Relaxed structures: SrPb2F6

In SrPb2F6, every Sr atom was replaced by Ca or Ba. Each began in the structure of SrPb2F6, and the atoms and the lattice relaxed within its symmetry.

SrPb2F6 (Immm), relaxed in r2SCAN (our DFT code):
{"group": "Immm", "cell": {"a": 4.157, "b": 5.881, "c": 12.463}, "sites": [["F", "4h", 0, 0.2559, 0.5], ["F", "8l", 0, 0.2472, 0.1643], ["Pb", "4i", 0, 0, 0.3342], ["Sr", "2a", 0, 0, 0]]}

SrPb2F6 (Immm), relaxed in AM05 (VASP):
{"group": "Immm", "cell": {"a": 4.139, "b": 5.85, "c": 12.4}, "sites": [["F", "4h", 0, 0.2534, 0.5], ["F", "8l", 0, 0.2485, 0.1655], ["Pb", "4i", 0, 0, 0.3338], ["Sr", "2a", 0, 0, 0]]}

CaPb2F6 (Immm), relaxed in PBEsol (our DFT code):
{"group": "Immm", "cell": {"a": 4.068, "b": 5.758, "c": 12.149}, "sites": [["Ca", "2a", 0, 0, 0], ["F", "4h", 0, 0.2679, 0.5], ["F", "8l", 0, 0.2404, 0.1568], ["Pb", "4i", 0, 0, 0.3366]]}

CaPb2F6 (Immm), relaxed in AM05 (VASP):
{"group": "Immm", "cell": {"a": 4.064, "b": 5.746, "c": 12.134}, "sites": [["Ca", "2a", 0, 0, 0], ["F", "4h", 0, 0.2655, 0.5], ["F", "8l", 0, 0.2417, 0.158], ["Pb", "4i", 0, 0, 0.3363]]}

CaPb2F6 (Immm), relaxed in r2SCAN+rVV10 (our DFT code):
{"group": "Immm", "cell": {"a": 4.059, "b": 5.755, "c": 12.138}, "sites": [["Ca", "2a", 0, 0, 0], ["F", "4h", 0, 0.2683, 0.5], ["F", "8l", 0, 0.2402, 0.1567], ["Pb", "4i", 0, 0, 0.3365]]}

BaPb2F6 (Immm), relaxed in PBEsol (our DFT code):
{"group": "Immm", "cell": {"a": 4.24, "b": 5.973, "c": 12.65}, "sites": [["Ba", "2a", 0, 0, 0], ["F", "4h", 0, 0.2412, 0.5], ["F", "8l", 0, 0.2554, 0.1713], ["Pb", "4i", 0, 0, 0.3317]]}

BaPb2F6 (Immm), relaxed in AM05 (VASP):
{"group": "Immm", "cell": {"a": 4.236, "b": 5.968, "c": 12.631}, "sites": [["Ba", "2a", 0, 0, 0], ["F", "4h", 0, 0.2391, 0.5], ["F", "8l", 0, 0.2564, 0.1723], ["Pb", "4i", 0, 0, 0.3313]]}

BaPb2F6 (Immm), relaxed in r2SCAN+rVV10 (our DFT code):
{"group": "Immm", "cell": {"a": 4.242, "b": 5.979, "c": 12.654}, "sites": [["Ba", "2a", 0, 0, 0], ["F", "4h", 0, 0.2396, 0.5], ["F", "8l", 0, 0.2562, 0.1717], ["Pb", "4i", 0, 0, 0.3316]]}

CaPb2F6 (Immm), held on the lattice of SrPb2F6, relaxed in r2SCAN (our DFT code):
{"group": "Immm", "cell": {"a": 4.157, "b": 5.881, "c": 12.463}, "sites": [["Ca", "2a", 0, 0, 0], ["F", "4h", 0, 0.2644, 0.5], ["F", "8l", 0, 0.2418, 0.1555], ["Pb", "4i", 0, 0, 0.3378]]}

CaPb2F6 (Immm), held on the lattice of SrPb2F6, relaxed in PBEsol (our DFT code):
{"group": "Immm", "cell": {"a": 4.139, "b": 5.855, "c": 12.406}, "sites": [["Ca", "2a", 0, 0, 0], ["F", "4h", 0, 0.2647, 0.5], ["F", "8l", 0, 0.2415, 0.1561], ["Pb", "4i", 0, 0, 0.3375]]}

CaPb2F6 (Immm), held on the lattice of SrPb2F6, relaxed in AM05 (VASP):
{"group": "Immm", "cell": {"a": 4.139, "b": 5.85, "c": 12.4}, "sites": [["Ca", "2a", 0, 0, 0], ["F", "4h", 0, 0.2623, 0.5], ["F", "8l", 0, 0.2429, 0.1573], ["Pb", "4i", 0, 0, 0.3372]]}

CaPb2F6 (Immm), held on the lattice of SrPb2F6, relaxed in r2SCAN+rVV10 (our DFT code):
{"group": "Immm", "cell": {"a": 4.137, "b": 5.854, "c": 12.402}, "sites": [["Ca", "2a", 0, 0, 0], ["F", "4h", 0, 0.2653, 0.5], ["F", "8l", 0, 0.2414, 0.1559], ["Pb", "4i", 0, 0, 0.3374]]}
